Relaxed structures: PbCdTe2

Sheets with different numbers of (0001) layers were taken from layered PbCdTe2, stacked as in the bulk. Indices refer to the conventional cell of the ordered crystal (P63mc). Each sheet stands free in vacuum, and its atoms and in-plane lattice relaxed.

PbCdTe2 (P63mc), relaxed in rVV10:
{"group": "P6_3mc", "cell": {"a": 4.555, "c": 16.714}, "sites": [["Cd", "2b", "1/3", "2/3", 0.4069], ["Pb", "2b", "1/3", "2/3", 0.1785], ["Te", "2b", "1/3", "2/3", 0.5783], ["Te", "2b", "1/3", "2/3", 0.8363]]}

A sheet of PbCdTe2 (P63mc), 1 layer, relaxed in rVV10:
4
Lattice="4.566 0 0 -2.283 3.9543 0 0 0 18.719" pbc="T T F"
Te 0 2.636 6.618
Cd 2.283 1.318 7.507
Te 2.283 1.318 10.613
Pb 0 2.636 12.204

A sheet of PbCdTe2 (P63mc), 2 layers, relaxed in rVV10:
8
Lattice="4.5262 0 0 -2.2631 3.9198 0 0 0 27.0758" pbc="T T F"
Te 0 2.613 6.417
Cd 2.263 1.307 7.498
Te 2.263 1.307 10.479
Pb 0 2.613 12.128
Te 2.263 1.307 14.994
Cd 0 2.613 16.066
Te 0 2.613 19.056
Pb 2.263 1.307 20.673

A sheet of PbCdTe2 (P63mc), 3 layers, relaxed in rVV10:
12
Lattice="4.5221 0 0 -2.2611 3.9163 0 0 0 35.4325" pbc="T T F"
Te 0 2.611 6.348
Cd 2.261 1.305 7.497
Te 2.261 1.305 10.429
Pb 0 2.611 12.099
Te 2.261 1.305 14.869
Cd 0 2.611 15.999
Te 0 2.611 18.922
Pb 2.261 1.305 20.586
Te 0 2.611 23.363
Cd 2.261 1.305 24.482
Te 2.261 1.305 27.443
Pb 0 2.611 29.069
